Computed properties of LaYRh6B2 (P4/mmm)

The starting structure is that of LaRh3B (Pm-3m), with half of the La replaced by Y in one ordered arrangement.

We optimised the atoms and lattice with plane-wave PBE, keeping the symmetry. For comparison we relaxed it with the machine-learned potential SevenNet-l3i5.

Computing times, on virtual CPUs of a shared Intel Xeon (Granite Rapids) server
Method | k-points | One run
PBE | 8×8×4 | 83 s on 1 CPU
r2SCAN+rVV10 | 8×8×4 | 2.1 min on 2 CPUs
SevenNet-l3i5 | n/a | under 1 s on 1 CPU
One run is the wall time to compute the 10-atom cell from scratch, at fixed geometry with those k-points, plus any analysis of its bands, orbitals and charges, which differs between methods.

The density of states is a broadened average over interpolated bands, and can be 20% or more from the value at the Fermi level itself. The orbitals' densities at the program's own Fermi level add up to more than the PBE density of states. Two such values in three are over 10% too low, and some by half. The k-mesh alone can make changes of about 3% in the density of states, so its trend here is hardly resolved.

The crystal is tetragonal (P4/mmm). Its primitive cell in JSON:
{"lattice_angstrom": [[4.2393, 0.0, 0.0], [0.0, 4.2393, 0.0], [0.0, 0.0, 8.4868]], "species": ["B", "B", "Y", "Rh", "Rh", "Rh", "Rh", "Rh", "Rh", "La"], "fractional": [[0.5, 0.5, 0.2505], [0.5, 0.5, 0.7495], [0.0, 0.0, 0.5], [0.5, 0.5, 0.0], [0.5, 0.0, 0.2571], [0.0, 0.5, 0.2571], [0.5, 0.5, 0.5], [0.5, 0.0, 0.7429], [0.0, 0.5, 0.7429], [0.0, 0.0, 0.0]]}

Property | PBE | SevenNet-l3i5
Formation energy (eV/atom) | −0.727 | −0.753
Bulk modulus (GPa) | 174 | 173
Density of states within 0.4 eV of E_F (states/eV per atom) | 0.57 | n/a
Shear modulus (GPa) | 74 | 38

At 0 K, PBE finds no imaginary vibration at the zone centre.